Relaxed structures: NbAu

Films of NbAu with (110) faces were cut to different thicknesses. Each has the bulk's composition, and bare surfaces. Indices refer to the conventional cell of the ordered crystal (P4/mmm). On the cubic axes of the simpler crystal in which Nb and Au aren't told apart, (110) is of the type {100}. The in-plane lattice was held at the bulk's, and all atoms relaxed.

NbAu (P4/mmm), relaxed in PBEsol (Quantum ESPRESSO):
{"group": "P4/mmm", "cell": {"a": 2.828, "c": 4.221}, "sites": [["Au", "1d", 0.5, 0.5, 0.5], ["Nb", "1a", 0, 0, 0]]}

The (110) surface of NbAu (P4/mmm), 6.0 Å film, relaxed in r2SCAN (VASP):
6
Lattice="4.1909 0 0 0 4.0705 0 0 0 16.9991" pbc="T T F"
Au 2.095 0 6.509
Nb 0 2.035 6.61
Nb 0 0 8.5
Au 2.095 2.035 8.5
Nb 0 2.035 10.389
Au 2.095 0 10.49

The (110) surface of NbAu (P4/mmm), 6.0 Å film, relaxed in PBEsol (Quantum ESPRESSO):
6
Lattice="4.2208 0 0 0 3.9991 0 0 0 16.9991" pbc="T T F"
Au 2.11 0 6.532
Nb 0 2 6.631
Nb 0 0 8.5
Au 2.11 2 8.5
Nb 0 2 10.368
Au 2.11 0 10.467

The (110) surface of NbAu (P4/mmm), 8.0 Å film, relaxed in r2SCAN (VASP):
8
Lattice="4.1909 0 0 0 4.0705 0 0 0 18.9986" pbc="T T F"
Au 2.095 0 6.487
Nb 0 2.035 6.558
Nb 0 0 8.432
Au 2.095 2.035 8.503
Au 2.095 0 10.496
Nb 0 2.035 10.567
Nb 0 0 12.441
Au 2.095 2.035 12.512

The (110) surface of NbAu (P4/mmm), 8.0 Å film, relaxed in PBEsol (Quantum ESPRESSO):
8
Lattice="4.2208 0 0 0 3.9991 0 0 0 18.9986" pbc="T T F"
Au 2.11 0 6.531
Nb 0 2 6.584
Nb 0 0 8.453
Au 2.11 2 8.512
Au 2.11 0 10.486
Nb 0 2 10.545
Nb 0 0 12.415
Au 2.11 2 12.467

The (110) surface of NbAu (P4/mmm), 10.0 Å film, relaxed in r2SCAN (VASP):
10
Lattice="4.1909 0 0 0 4.0705 0 0 0 20.9981" pbc="T T F"
Au 2.095 0 6.477
Nb 0 2.035 6.58
Nb 0 0 8.44
Au 2.095 2.035 8.518
Au 2.095 0 10.499
Nb 0 2.035 10.499
Au 2.095 2.035 12.481
Nb 0 0 12.558
Nb 0 2.035 14.418
Au 2.095 0 14.521

The (110) surface of NbAu (P4/mmm), 10.0 Å film, relaxed in PBEsol (Quantum ESPRESSO):
10
Lattice="4.2208 0 0 0 3.9991 0 0 0 20.9981" pbc="T T F"
Au 2.11 0 6.531
Nb 0 2 6.616
Nb 0 0 8.463
Au 2.11 2 8.542
Au 2.11 0 10.499
Nb 0 2 10.499
Nb 0 0 12.535
Au 2.11 2 12.456
Nb 0 2 14.382
Au 2.11 0 14.467

The (110) surface of NbAu (P4/mmm), 12.0 Å film, relaxed in r2SCAN (VASP):
12
Lattice="4.1909 0 0 0 4.0705 0 0 0 22.9977" pbc="T T F"
Au 2.095 0 6.445
Nb 0 2.035 6.547
Nb 0 0 8.408
Au 2.095 2.035 8.488
Au 2.095 0 10.505
Nb 0 2.035 10.49
Nb 0 0 12.508
Au 2.095 2.035 12.493
Au 2.095 0 14.51
Nb 0 2.035 14.59
Nb 0 0 16.45
Au 2.095 2.035 16.553

The (110) surface of NbAu (P4/mmm), 12.0 Å film, relaxed in PBEsol (Quantum ESPRESSO):
12
Lattice="4.2208 0 0 0 3.9991 0 0 0 22.9977" pbc="T T F"
Au 2.11 0 6.524
Nb 0 2 6.604
Nb 0 0 8.457
Au 2.11 2 8.534
Au 2.11 0 10.52
Nb 0 2 10.492
Nb 0 0 12.506
Au 2.11 2 12.478
Au 2.11 0 14.464
Nb 0 2 14.54
Nb 0 0 16.393
Au 2.11 2 16.474
